Relaxed structures: ThOs2B2

Biaxial strain was applied to ThOs2B2 in the (010) plane. Positive strain is tensile. Indices refer to the conventional cell of the ordered crystal (Fddd). The atoms and the rest of the lattice relaxed, so that the only stress is the imposed one.

ThOs2B2 (Fddd), relaxed in r2SCAN:
{"group": "Fddd", "origin": 2, "cell": {"a": 6.593, "b": 9.075, "c": 10.134}, "sites": [["B", "16f", 0.125, 0.3082, 0.625], ["Os", "16g", 0.125, 0.125, 0.4877], ["Th", "8a", 0.125, 0.125, 0.125]]}

ThOs2B2 (Fddd), relaxed in PBEsol:
{"group": "Fddd", "origin": 2, "cell": {"a": 6.548, "b": 9.023, "c": 10.075}, "sites": [["B", "16f", 0.125, 0.3092, 0.625], ["Os", "16g", 0.125, 0.125, 0.4882], ["Th", "8a", 0.125, 0.125, 0.125]]}

ThOs2B2 (Fddd), +0.5% biaxial strain in the (010) plane, relaxed in r2SCAN:
{"group": "Fddd", "origin": 2, "cell": {"a": 6.627, "b": 9.041, "c": 10.184}, "sites": [["B", "16f", 0.125, 0.3082, 0.625], ["Os", "16g", 0.125, 0.125, 0.4875], ["Th", "8a", 0.125, 0.125, 0.125]]}

ThOs2B2 (Fddd), +0.5% biaxial strain in the (010) plane, relaxed in PBEsol:
{"group": "Fddd", "origin": 2, "cell": {"a": 6.58, "b": 8.989, "c": 10.126}, "sites": [["B", "16f", 0.125, 0.3092, 0.625], ["Os", "16g", 0.125, 0.125, 0.4881], ["Th", "8a", 0.125, 0.125, 0.125]]}

ThOs2B2 (Fddd), +1% biaxial strain in the (010) plane, relaxed in r2SCAN:
{"group": "Fddd", "origin": 2, "cell": {"a": 6.66, "b": 9.008, "c": 10.235}, "sites": [["B", "16f", 0.125, 0.3081, 0.625], ["Os", "16g", 0.125, 0.125, 0.4874], ["Th", "8a", 0.125, 0.125, 0.125]]}

ThOs2B2 (Fddd), +1% biaxial strain in the (010) plane, relaxed in PBEsol:
{"group": "Fddd", "origin": 2, "cell": {"a": 6.613, "b": 8.957, "c": 10.176}, "sites": [["B", "16f", 0.125, 0.3092, 0.625], ["Os", "16g", 0.125, 0.125, 0.488], ["Th", "8a", 0.125, 0.125, 0.125]]}

ThOs2B2 (Fddd), +1.5% biaxial strain in the (010) plane, relaxed in r2SCAN:
{"group": "Fddd", "origin": 2, "cell": {"a": 6.693, "b": 8.976, "c": 10.286}, "sites": [["B", "16f", 0.125, 0.308, 0.625], ["Os", "16g", 0.125, 0.125, 0.4872], ["Th", "8a", 0.125, 0.125, 0.125]]}

ThOs2B2 (Fddd), +1.5% biaxial strain in the (010) plane, relaxed in PBEsol:
{"group": "Fddd", "origin": 2, "cell": {"a": 6.646, "b": 8.925, "c": 10.226}, "sites": [["B", "16f", 0.125, 0.3091, 0.625], ["Os", "16g", 0.125, 0.125, 0.4878], ["Th", "8a", 0.125, 0.125, 0.125]]}

ThOs2B2 (Fddd), +1.5% biaxial strain in the (010) plane, other dimensions held, relaxed in r2SCAN:
{"group": "Fddd", "origin": 2, "cell": {"a": 6.693, "b": 9.075, "c": 10.286}, "sites": [["B", "16f", 0.125, 0.3076, 0.625], ["Os", "16g", 0.125, 0.125, 0.4874], ["Th", "8a", 0.125, 0.125, 0.125]]}

ThOs2B2 (Fddd), +1.5% biaxial strain in the (010) plane, other dimensions held, relaxed in PBEsol:
{"group": "Fddd", "origin": 2, "cell": {"a": 6.646, "b": 9.023, "c": 10.226}, "sites": [["B", "16f", 0.125, 0.3087, 0.625], ["Os", "16g", 0.125, 0.125, 0.488], ["Th", "8a", 0.125, 0.125, 0.125]]}
